Relaxed structures: Y5NiSe4

Biaxial strain was applied to Y5NiSe4 in the (001) plane. Positive strain is tensile. Indices refer to the conventional cell of the ordered crystal (I4/m). The atoms and the rest of the lattice relaxed, so that the only stress is the imposed one.

Y5NiSe4 (I4/m), relaxed in r2SCAN+rVV10:
{"group": "I4/m", "cell": {"a": 9.034, "c": 5.77}, "sites": [["Ni", "2b", 0, 0, 0.5], ["Se", "8h", 0.0922, 0.6936, 0], ["Y", "2a", 0, 0, 0], ["Y", "8h", 0.095, 0.7219, 0.5]]}

Y5NiSe4 (I4/m), relaxed in HISS:
{"group": "I4/m", "cell": {"a": 9.035, "c": 5.788}, "sites": [["Ni", "2b", 0, 0, 0.5], ["Se", "8h", 0.092, 0.693, 0], ["Y", "2a", 0, 0, 0], ["Y", "8h", 0.095, 0.7223, 0.5]]}

Y5NiSe4 (I4/m), relaxed in HSE06:
{"group": "I4/m", "cell": {"a": 9.032, "c": 5.787}, "sites": [["Ni", "2b", 0, 0, 0.5], ["Se", "8h", 0.092, 0.6933, 0], ["Y", "2a", 0, 0, 0], ["Y", "8h", 0.0954, 0.7213, 0.5]]}

Y5NiSe4 (I4/m), +0.8% biaxial strain in the (001) plane, relaxed in r2SCAN:
{"group": "I4/m", "cell": {"a": 9.15, "c": 5.777}, "sites": [["Ni", "2b", 0, 0, 0.5], ["Se", "8h", 0.0928, 0.6935, 0], ["Y", "2a", 0, 0, 0], ["Y", "8h", 0.0937, 0.7241, 0.5]]}

Y5NiSe4 (I4/m), +0.8% biaxial strain in the (001) plane, relaxed in PBEsol:
{"group": "I4/m", "cell": {"a": 9.009, "c": 5.693}, "sites": [["Ni", "2b", 0, 0, 0.5], ["Se", "8h", 0.0924, 0.6944, 0], ["Y", "2a", 0, 0, 0], ["Y", "8h", 0.0968, 0.7177, 0.5]]}

Y5NiSe4 (I4/m), +0.8% biaxial strain in the (001) plane, relaxed in r2SCAN+rVV10:
{"group": "I4/m", "cell": {"a": 9.107, "c": 5.756}, "sites": [["Ni", "2b", 0, 0, 0.5], ["Se", "8h", 0.0925, 0.6935, 0], ["Y", "2a", 0, 0, 0], ["Y", "8h", 0.0944, 0.723, 0.5]]}

Y5NiSe4 (I4/m), +0.8% biaxial strain in the (001) plane, relaxed in HISS:
{"group": "I4/m", "cell": {"a": 9.107, "c": 5.773}, "sites": [["Ni", "2b", 0, 0, 0.5], ["Se", "8h", 0.0923, 0.6927, 0], ["Y", "2a", 0, 0, 0], ["Y", "8h", 0.0942, 0.7236, 0.5]]}

Y5NiSe4 (I4/m), +0.8% biaxial strain in the (001) plane, relaxed in HSE06:
{"group": "I4/m", "cell": {"a": 9.103, "c": 5.772}, "sites": [["Ni", "2b", 0, 0, 0.5], ["Se", "8h", 0.0922, 0.6931, 0], ["Y", "2a", 0, 0, 0], ["Y", "8h", 0.0947, 0.7225, 0.5]]}

Y5NiSe4 (I4/m), +1.6% biaxial strain in the (001) plane, relaxed in r2SCAN:
{"group": "I4/m", "cell": {"a": 9.222, "c": 5.762}, "sites": [["Ni", "2b", 0, 0, 0.5], ["Se", "8h", 0.0933, 0.6933, 0], ["Y", "2a", 0, 0, 0], ["Y", "8h", 0.0929, 0.7254, 0.5]]}

Y5NiSe4 (I4/m), +1.6% biaxial strain in the (001) plane, relaxed in PBEsol:
{"group": "I4/m", "cell": {"a": 9.08, "c": 5.678}, "sites": [["Ni", "2b", 0, 0, 0.5], ["Se", "8h", 0.0924, 0.6944, 0], ["Y", "2a", 0, 0, 0], ["Y", "8h", 0.0963, 0.7184, 0.5]]}

Y5NiSe4 (I4/m), +1.6% biaxial strain in the (001) plane, relaxed in r2SCAN+rVV10:
{"group": "I4/m", "cell": {"a": 9.179, "c": 5.741}, "sites": [["Ni", "2b", 0, 0, 0.5], ["Se", "8h", 0.0928, 0.6933, 0], ["Y", "2a", 0, 0, 0], ["Y", "8h", 0.0937, 0.7241, 0.5]]}

Y5NiSe4 (I4/m), +1.6% biaxial strain in the (001) plane, relaxed in HISS:
{"group": "I4/m", "cell": {"a": 9.18, "c": 5.758}, "sites": [["Ni", "2b", 0, 0, 0.5], ["Se", "8h", 0.0928, 0.6924, 0], ["Y", "2a", 0, 0, 0], ["Y", "8h", 0.0934, 0.7251, 0.5]]}

Y5NiSe4 (I4/m), +1.6% biaxial strain in the (001) plane, relaxed in HSE06:
{"group": "I4/m", "cell": {"a": 9.176, "c": 5.757}, "sites": [["Ni", "2b", 0, 0, 0.5], ["Se", "8h", 0.0925, 0.6928, 0], ["Y", "2a", 0, 0, 0], ["Y", "8h", 0.0939, 0.7238, 0.5]]}

Y5NiSe4 (I4/m), +2.4% biaxial strain in the (001) plane, relaxed in r2SCAN:
{"group": "I4/m", "cell": {"a": 9.295, "c": 5.748}, "sites": [["Ni", "2b", 0, 0, 0.5], ["Se", "8h", 0.0941, 0.6932, 0], ["Y", "2a", 0, 0, 0], ["Y", "8h", 0.0919, 0.7269, 0.5]]}

Y5NiSe4 (I4/m), +2.4% biaxial strain in the (001) plane, relaxed in PBEsol:
{"group": "I4/m", "cell": {"a": 9.152, "c": 5.662}, "sites": [["Ni", "2b", 0, 0, 0.5], ["Se", "8h", 0.0925, 0.6942, 0], ["Y", "2a", 0, 0, 0], ["Y", "8h", 0.0958, 0.7192, 0.5]]}

Y5NiSe4 (I4/m), +2.4% biaxial strain in the (001) plane, relaxed in r2SCAN+rVV10:
{"group": "I4/m", "cell": {"a": 9.251, "c": 5.727}, "sites": [["Ni", "2b", 0, 0, 0.5], ["Se", "8h", 0.0934, 0.6931, 0], ["Y", "2a", 0, 0, 0], ["Y", "8h", 0.0929, 0.7254, 0.5]]}

Y5NiSe4 (I4/m), +2.4% biaxial strain in the (001) plane, relaxed in HISS:
{"group": "I4/m", "cell": {"a": 9.252, "c": 5.742}, "sites": [["Ni", "2b", 0, 0, 0.5], ["Se", "8h", 0.0936, 0.6921, 0], ["Y", "2a", 0, 0, 0], ["Y", "8h", 0.0924, 0.7268, 0.5]]}

Y5NiSe4 (I4/m), +2.4% biaxial strain in the (001) plane, relaxed in HSE06:
{"group": "I4/m", "cell": {"a": 9.248, "c": 5.743}, "sites": [["Ni", "2b", 0, 0, 0.5], ["Se", "8h", 0.0931, 0.6925, 0], ["Y", "2a", 0, 0, 0], ["Y", "8h", 0.0931, 0.7254, 0.5]]}

Y5NiSe4 (I4/m), +2.4% biaxial strain in the (001) plane, other dimensions held, relaxed in r2SCAN:
{"group": "I4/m", "cell": {"a": 9.295, "c": 5.792}, "sites": [["Ni", "2b", 0, 0, 0.5], ["Se", "8h", 0.0941, 0.6933, 0], ["Y", "2a", 0, 0, 0], ["Y", "8h", 0.0917, 0.727, 0.5]]}

Y5NiSe4 (I4/m), +2.4% biaxial strain in the (001) plane, other dimensions held, relaxed in PBEsol:
{"group": "I4/m", "cell": {"a": 9.152, "c": 5.709}, "sites": [["Ni", "2b", 0, 0, 0.5], ["Se", "8h", 0.0925, 0.6942, 0], ["Y", "2a", 0, 0, 0], ["Y", "8h", 0.0955, 0.7197, 0.5]]}

Y5NiSe4 (I4/m), +2.4% biaxial strain in the (001) plane, other dimensions held, relaxed in r2SCAN+rVV10:
{"group": "I4/m", "cell": {"a": 9.251, "c": 5.77}, "sites": [["Ni", "2b", 0, 0, 0.5], ["Se", "8h", 0.0934, 0.6933, 0], ["Y", "2a", 0, 0, 0], ["Y", "8h", 0.0927, 0.7256, 0.5]]}

Y5NiSe4 (I4/m), +2.4% biaxial strain in the (001) plane, other dimensions held, relaxed in HISS:
{"group": "I4/m", "cell": {"a": 9.252, "c": 5.787}, "sites": [["Ni", "2b", 0, 0, 0.5], ["Se", "8h", 0.0936, 0.6923, 0], ["Y", "2a", 0, 0, 0], ["Y", "8h", 0.0922, 0.7268, 0.5]]}

Y5NiSe4 (I4/m), +2.4% biaxial strain in the (001) plane, other dimensions held, relaxed in HSE06:
{"group": "I4/m", "cell": {"a": 9.248, "c": 5.787}, "sites": [["Ni", "2b", 0, 0, 0.5], ["Se", "8h", 0.0931, 0.6927, 0], ["Y", "2a", 0, 0, 0], ["Y", "8h", 0.0929, 0.7255, 0.5]]}
